Relaxed structures: Ta2NbCrN4

Biaxial strain was applied to Ta2NbCrN4 in the (0001) plane. Positive strain is tensile. Indices refer to the conventional cell of the ordered crystal (P3m1). The atoms and the rest of the lattice relaxed, so that the only stress is the imposed one.

Ta2NbCrN4 (P3m1), relaxed in PBE (VASP) (doubtful):
{"group": "P3m1", "cell": {"a": 3.194, "c": 11.28}, "sites": [["Cr", "1a", 0, 0, 0.4752], ["N", "1a", 0, 0, 0.1878], ["N", "1a", 0, 0, 0.6684], ["N", "1b", "1/3", "2/3", 0.4719], ["N", "1b", "1/3", "2/3", 0.9201], ["Nb", "1b", "1/3", "2/3", 0.286], ["Ta", "1a", 0, 0, 0.0162], ["Ta", "1b", "1/3", "2/3", 0.7444]]}

Ta2NbCrN4 (P3m1), relaxed in AM05 (SIESTA) (doubtful):
{"group": "P3m1", "cell": {"a": 3.163, "c": 11.123}, "sites": [["Cr", "1a", 0, 0, 0.4769], ["N", "1a", 0, 0, 0.1878], ["N", "1a", 0, 0, 0.6663], ["N", "1b", "1/3", "2/3", 0.4738], ["N", "1b", "1/3", "2/3", 0.9204], ["Nb", "1b", "1/3", "2/3", 0.2863], ["Ta", "1a", 0, 0, 0.015], ["Ta", "1b", "1/3", "2/3", 0.7435]]}

Ta2NbCrN4 (P3m1), +1.2% biaxial strain in the (0001) plane, relaxed in PBE (VASP) (doubtful):
{"group": "P3m1", "cell": {"a": 3.233, "c": 11.146}, "sites": [["Cr", "1a", 0, 0, 0.4761], ["N", "1a", 0, 0, 0.1881], ["N", "1a", 0, 0, 0.6699], ["N", "1b", "1/3", "2/3", 0.4733], ["N", "1b", "1/3", "2/3", 0.9199], ["Nb", "1b", "1/3", "2/3", 0.2859], ["Ta", "1a", 0, 0, 0.0147], ["Ta", "1b", "1/3", "2/3", 0.7423]]}

Ta2NbCrN4 (P3m1), +1.2% biaxial strain in the (0001) plane, relaxed in AM05 (SIESTA) (doubtful):
{"group": "P3m1", "cell": {"a": 3.201, "c": 10.988}, "sites": [["Cr", "1a", 0, 0, 0.4775], ["N", "1a", 0, 0, 0.1883], ["N", "1a", 0, 0, 0.6681], ["N", "1b", "1/3", "2/3", 0.4753], ["N", "1b", "1/3", "2/3", 0.92], ["Nb", "1b", "1/3", "2/3", 0.286], ["Ta", "1a", 0, 0, 0.0135], ["Ta", "1b", "1/3", "2/3", 0.7413]]}

Ta2NbCrN4 (P3m1), +2.4% biaxial strain in the (0001) plane, relaxed in PBE (VASP) (doubtful):
{"group": "P3m1", "cell": {"a": 3.271, "c": 10.991}, "sites": [["Cr", "1a", 0, 0, 0.4773], ["N", "1a", 0, 0, 0.1888], ["N", "1a", 0, 0, 0.6714], ["N", "1b", "1/3", "2/3", 0.4754], ["N", "1b", "1/3", "2/3", 0.9188], ["Nb", "1b", "1/3", "2/3", 0.2858], ["Ta", "1a", 0, 0, 0.0133], ["Ta", "1b", "1/3", "2/3", 0.7391]]}

Ta2NbCrN4 (P3m1), +2.4% biaxial strain in the (0001) plane, relaxed in AM05 (SIESTA) (doubtful):
{"group": "P3m1", "cell": {"a": 3.239, "c": 10.834}, "sites": [["Cr", "1a", 0, 0, 0.4786], ["N", "1a", 0, 0, 0.1894], ["N", "1a", 0, 0, 0.6699], ["N", "1b", "1/3", "2/3", 0.4774], ["N", "1b", "1/3", "2/3", 0.919], ["Nb", "1b", "1/3", "2/3", 0.2857], ["Ta", "1a", 0, 0, 0.0121], ["Ta", "1b", "1/3", "2/3", 0.738]]}

Ta2NbCrN4 (P3m1), +3.6% biaxial strain in the (0001) plane, relaxed in PBE (VASP) (doubtful):
{"group": "P3m1", "cell": {"a": 3.309, "c": 10.803}, "sites": [["Cr", "1a", 0, 0, 0.4794], ["N", "1a", 0, 0, 0.1903], ["N", "1a", 0, 0, 0.6734], ["N", "1b", "1/3", "2/3", 0.4787], ["N", "1b", "1/3", "2/3", 0.9164], ["Nb", "1b", "1/3", "2/3", 0.2862], ["Ta", "1a", 0, 0, 0.0118], ["Ta", "1b", "1/3", "2/3", 0.7338]]}

Ta2NbCrN4 (P3m1), +3.6% biaxial strain in the (0001) plane, relaxed in AM05 (SIESTA) (doubtful):
{"group": "P3m1", "cell": {"a": 3.277, "c": 10.644}, "sites": [["Cr", "1a", 0, 0, 0.4804], ["N", "1a", 0, 0, 0.191], ["N", "1a", 0, 0, 0.6723], ["N", "1b", "1/3", "2/3", 0.4806], ["N", "1b", "1/3", "2/3", 0.9168], ["Nb", "1b", "1/3", "2/3", 0.2859], ["Ta", "1a", 0, 0, 0.0105], ["Ta", "1b", "1/3", "2/3", 0.7325]]}

Ta2NbCrN4 (P3m1), +3.6% biaxial strain in the (0001) plane, other dimensions held, relaxed in PBE (VASP) (doubtful):
{"group": "P3m1", "cell": {"a": 3.309, "c": 11.28}, "sites": [["Cr", "1a", 0, 0, 0.4732], ["N", "1a", 0, 0, 0.1864], ["N", "1a", 0, 0, 0.6767], ["N", "1b", "1/3", "2/3", 0.47], ["N", "1b", "1/3", "2/3", 0.9209], ["Nb", "1b", "1/3", "2/3", 0.2844], ["Ta", "1a", 0, 0, 0.0143], ["Ta", "1b", "1/3", "2/3", 0.7441]]}

Ta2NbCrN4 (P3m1), +3.6% biaxial strain in the (0001) plane, other dimensions held, relaxed in AM05 (SIESTA) (doubtful):
{"group": "P3m1", "cell": {"a": 3.277, "c": 11.123}, "sites": [["Cr", "1a", 0, 0, 0.476], ["N", "1a", 0, 0, 0.1864], ["N", "1a", 0, 0, 0.6737], ["N", "1b", "1/3", "2/3", 0.4728], ["N", "1b", "1/3", "2/3", 0.9209], ["Nb", "1b", "1/3", "2/3", 0.2851], ["Ta", "1a", 0, 0, 0.0127], ["Ta", "1b", "1/3", "2/3", 0.7424]]}
